Relaxed structures: Ga4Al2PAs5

One point defect at a time was put into Ga4Al2PAs5: P-on-Al antisite (site 1 of 2); Al interstitial; H interstitial. The perfect cell has 24 atoms. Its lattice was held, and the atoms relaxed.

A neutral P-on-Al antisite (site 1 of 2) in Ga4Al2PAs5 (P1), 24-atom cell, relaxed in r2SCAN:
24
Lattice="2.2995 -3.9901 -6.5079 -2.2995 -3.9901 6.5079 -8.0473 1.9951 -6.5076" pbc="T T T"
As -4.583 -3.991 -8.937
Al -4.245 -1.996 -7.553
As -1.916 -1.992 -6.779
P -8.008 -5.989 -6.477
Al -7.965 -1.991 -6.475
P -5.833 -5.991 -5.701
P -5.736 -1.995 -5.692
Ga -1.506 -3.989 -5.434
As 0.805 -3.988 -4.565
Ga -5.404 -3.985 -4.396
Ga -5.4 -0.01 -4.394
As -3.082 -3.999 -3.558
As -3.084 0.008 -3.542
Ga -9.167 -0.024 -3.256
Ga -9.177 -3.964 -3.247
As -6.888 -3.99 -2.428
Ga -2.681 -5.981 -2.175
Ga -2.716 -1.998 -2.174
As -0.344 -5.935 -1.369
As -0.365 -2.04 -1.365
Al -6.588 -1.996 -1.048
As -4.254 -1.997 -0.259
Ga -3.821 -3.99 1.087
As -1.51 -3.99 1.883

A neutral P-on-Al antisite (site 1 of 2) in Ga4Al2PAs5 (P1), 24-atom cell, relaxed in PBEsol:
24
Lattice="2.3003 -3.9851 -6.4936 -2.3002 -3.985 6.4936 -8.0383 1.9927 -6.4891" pbc="T T T"
As -4.57 -3.986 -8.914
Al -4.237 -1.992 -7.53
As -1.91 -1.992 -6.757
P -8.011 -5.978 -6.473
Al -7.95 -1.987 -6.454
P -5.846 -5.98 -5.691
P -5.724 -1.991 -5.671
Ga -1.495 -3.986 -5.419
As 0.812 -3.985 -4.556
Ga -5.389 -3.982 -4.387
Ga -5.399 -0.003 -4.386
As -3.068 -3.998 -3.544
As -3.085 0.011 -3.536
Ga -9.159 -3.959 -3.236
Ga -9.152 -0.028 -3.246
As -6.873 -3.986 -2.423
Ga -2.679 -5.979 -2.162
Ga -2.725 -1.991 -2.168
As -0.339 -5.938 -1.36
As -0.368 -2.028 -1.362
Al -6.589 -1.994 -1.039
As -4.256 -1.994 -0.253
Ga -3.82 -3.984 1.085
As -1.511 -3.987 1.877

A neutral Al interstitial in Ga4Al2PAs5 (P1), 24-atom cell, relaxed in r2SCAN:
25
Lattice="2.2995 -3.9901 -6.5079 -2.2995 -3.9901 6.5079 -8.0473 1.9951 -6.5076" pbc="T T T"
As -4.748 -3.98 -8.87
Al -4.405 -2.079 -7.454
As -2.027 -2.021 -6.609
Al 2.185 -3.982 -6.352
P -5.933 -5.956 -5.568
P -5.886 -2.032 -5.559
Ga -1.673 -3.986 -5.212
As 0.634 -3.985 -4.465
Ga -5.57 -4.002 -4.275
Al -5.552 0.003 -4.286
As -3.272 -3.986 -3.385
As -3.204 -0.004 -3.33
Ga 0.981 -5.944 -3.086
Ga 1.005 -2.033 -3.073
As -7.036 -4.003 -2.309
Ga -2.825 -5.952 -2.029
Ga -2.809 -2.031 -2.012
As -0.532 -5.978 -1.189
As -0.513 -2 -1.174
Al -6.749 -1.916 -0.958
As -4.348 -1.96 -0.103
Al -0.05 -3.998 0.138
Ga -6.045 -3.981 0.416
Ga -3.717 -3.997 1.357
As -1.484 -3.989 2.108

A neutral Al interstitial in Ga4Al2PAs5 (P1), 24-atom cell, relaxed in PBEsol:
25
Lattice="2.3003 -3.9851 -6.4936 -2.3002 -3.985 6.4936 -8.0383 1.9927 -6.4891" pbc="T T T"
As -4.777 -3.976 -8.855
Al -4.389 -2.089 -7.44
As -2.024 -2.013 -6.591
Al -8.074 -1.996 -6.351
Al 2.201 -3.981 -6.335
P -5.908 -5.956 -5.55
P -5.862 -2.02 -5.542
Ga -1.67 -3.979 -5.204
As 0.635 -3.974 -4.46
Ga -5.56 -3.995 -4.267
Al -5.559 0.004 -4.249
As -3.267 -3.98 -3.379
As -3.199 -0.005 -3.33
Ga 0.946 -5.934 -3.083
Ga 1.013 -2.034 -3.059
As -7.018 -3.999 -2.296
Ga -2.83 -5.944 -2.025
Ga -2.808 -2.027 -2.009
As -0.541 -5.972 -1.177
As -0.514 -1.997 -1.173
Al -6.735 -1.904 -0.958
As -4.342 -1.962 -0.101
Ga -6.066 -3.977 0.422
Ga -3.706 -3.992 1.347
As -1.469 -3.988 2.109

A neutral H interstitial in Ga4Al2PAs5 (P1), 24-atom cell, relaxed in r2SCAN:
25
Lattice="2.2995 -3.9901 -6.5079 -2.2995 -3.9901 6.5079 -8.0473 1.9951 -6.5076" pbc="T T T"
Ga -6.881 -3.986 -9.75
Al -4.196 -2.012 -7.595
As -1.905 -2.005 -6.759
Al -7.976 -5.974 -6.474
P -5.798 -1.685 -5.909
P -5.735 -5.976 -5.699
Ga -1.509 -4.003 -5.42
H -5.653 -2.819 -4.944
As 0.795 -3.992 -4.607
Ga -5.363 0.076 -4.384
Ga -5.301 -4.368 -4.064
As -2.994 -4.028 -3.482
As -3.073 0.003 -3.543
Ga 1.129 -1.988 -3.263
As -6.875 -0.005 -2.447
As -6.949 -3.983 -2.348
Ga -2.716 -1.979 -2.171
Ga -2.636 -6.027 -2.129
As -0.407 -1.934 -1.372
As -0.325 -5.98 -1.315
Al -6.528 -1.967 -1.024
As -4.221 -2.003 -0.254
Al -0.01 -3.925 -0.048
Ga -3.803 -3.997 1.095
As -1.496 -3.975 1.89

A neutral H interstitial in Ga4Al2PAs5 (P1), 24-atom cell, relaxed in PBEsol:
25
Lattice="2.3003 -3.9851 -6.4936 -2.3002 -3.985 6.4936 -8.0383 1.9927 -6.4891" pbc="T T T"
Ga -6.872 -3.982 -9.726
Al -4.186 -2.018 -7.575
As -1.894 -1.999 -6.747
Al -7.964 -5.97 -6.458
P -5.788 -1.682 -5.887
P -5.728 -5.96 -5.687
Ga -1.504 -3.996 -5.414
H -5.655 -2.805 -4.897
As 0.794 -3.991 -4.599
Ga -5.353 0.085 -4.378
Ga -5.294 -4.387 -4.026
As -2.985 -4.018 -3.477
As -3.069 0.006 -3.538
Ga 1.123 -1.988 -3.261
As -6.867 -0.005 -2.45
As -6.958 -3.977 -2.33
Ga -2.716 -1.973 -2.167
Ga -2.629 -6.017 -2.128
As -0.408 -1.933 -1.374
As -0.324 -5.974 -1.316
Al -6.524 -1.959 -1.02
As -4.216 -2.002 -0.253
Al -0.007 -3.921 -0.049
Ga -3.798 -3.991 1.093
As -1.495 -3.971 1.886
